Relaxed structures: PbCd2S3

In PbCd2S3, a fraction x of the S atoms was replaced by Se. Every composition used one cell of 6 atoms with 3 of these sites, and the atoms and the lattice relaxed.

PbCd2S3 (Imm2), relaxed in MS1 (VASP):
{"group": "Imm2", "cell": {"a": 4.253, "b": 13.28, "c": 6.124}, "sites": [["Cd", "4d", 0, 0.3285, 0.0014], ["Pb", "2a", 0, 0, 0.0043], ["S", "2b", 0, 0.5, 0.2042], ["S", "4d", 0, 0.1816, 0.2693]]}

PbCd2S3 (Imm2), relaxed in rev-vdW-DF2 (CP2K):
{"group": "Imm2", "cell": {"a": 4.258, "b": 13.409, "c": 6.097}, "sites": [["Cd", "4d", 0, 0.3287, 0.998], ["Pb", "2a", 0, 0, 0.9936], ["S", "2b", 0, 0.5, 0.7999], ["S", "4d", 0, 0.1827, 0.7303]]}

PbCd2SeS2 (Cm), relaxed in PBEsol (our DFT code):
{"group": "Cm", "cell": {"a": 13.727, "b": 4.267, "c": 6.265, "beta": 110.89}, "sites": [["Cd", "2a", 0.1704, 0.5, 0.6621], ["Cd", "2a", 0.3303, 0, 0.3293], ["Pb", "2a", 0.4859, 0.5, 0.0031], ["S", "2a", 0.0113, 0.5, 0.3005], ["S", "2a", 0.3236, 0.5, 0.5346], ["Se", "2a", 0.1785, 0, 0.9203]]}

PbCd2SeS2 (Cm), relaxed in MS1 (VASP):
{"group": "Cm", "cell": {"a": 14.173, "b": 4.326, "c": 6.303, "beta": 111.84}, "sites": [["Cd", "2a", 0.17, 0.5, 0.6605], ["Cd", "2a", 0.3313, 0, 0.333], ["Pb", "2a", 0.4902, 0.5, 0.0015], ["S", "2a", 0.0078, 0.5, 0.2978], ["S", "2a", 0.3215, 0.5, 0.5381], ["Se", "2a", 0.1792, 0, 0.9192]]}

PbCd2SeS2 (Cm), relaxed in rev-vdW-DF2 (CP2K):
{"group": "Cm", "cell": {"a": 13.835, "b": 4.328, "c": 6.401, "beta": 110.41}, "sites": [["Cd", "2a", 0.1699, 0.5, 0.6614], ["Cd", "2a", 0.3296, 0, 0.3291], ["Pb", "2a", 0.4847, 0.5, 0.004], ["S", "2a", 0.0125, 0.5, 0.301], ["S", "2a", 0.3243, 0.5, 0.5336], ["Se", "2a", 0.179, 0, 0.9208]]}

PbCd2Se2S (Cm), relaxed in MS1 (VASP):
{"group": "Cm", "cell": {"a": 14.789, "b": 4.33, "c": 6.284, "beta": 112.04}, "sites": [["Cd", "2a", 0.1745, 0.5, 0.6683], ["Cd", "2a", 0.3275, 0, 0.3346], ["Pb", "2a", 0.4937, 0.5, 0.9831], ["S", "2a", 0.318, 0.5, 0.5416], ["Se", "2a", 0.0048, 0.5, 0.2996], ["Se", "2a", 0.1816, 0, 0.9229]]}

PbCd2Se2S (Cm), relaxed in rev-vdW-DF2 (CP2K):
{"group": "Cm", "cell": {"a": 14.841, "b": 4.343, "c": 6.27, "beta": 111.02}, "sites": [["Cd", "2a", 0.1748, 0.5, 0.6674], ["Cd", "2a", 0.3265, 0, 0.3326], ["Pb", "2a", 0.4926, 0.5, 0.9813], ["S", "2a", 0.3179, 0.5, 0.539], ["Se", "2a", 0.006, 0.5, 0.3048], ["Se", "2a", 0.1822, 0, 0.9248]]}

PbCd2Se3 (Imm2), relaxed in MS1 (VASP):
{"group": "Imm2", "cell": {"a": 4.418, "b": 13.818, "c": 6.383}, "sites": [["Cd", "4d", 0, 0.329, 0.9979], ["Pb", "2a", 0, 0, 0.9957], ["Se", "2b", 0, 0.5, 0.7939], ["Se", "4d", 0, 0.1806, 0.7323]]}

PbCd2Se3 (Imm2), relaxed in rev-vdW-DF2 (CP2K):
{"group": "Imm2", "cell": {"a": 4.437, "b": 14.007, "c": 6.369}, "sites": [["Cd", "4d", 0, 0.3286, 0.0031], ["Pb", "2a", 0, 0, 0.006], ["Se", "2b", 0, 0.5, 0.202], ["Se", "4d", 0, 0.1811, 0.2679]]}
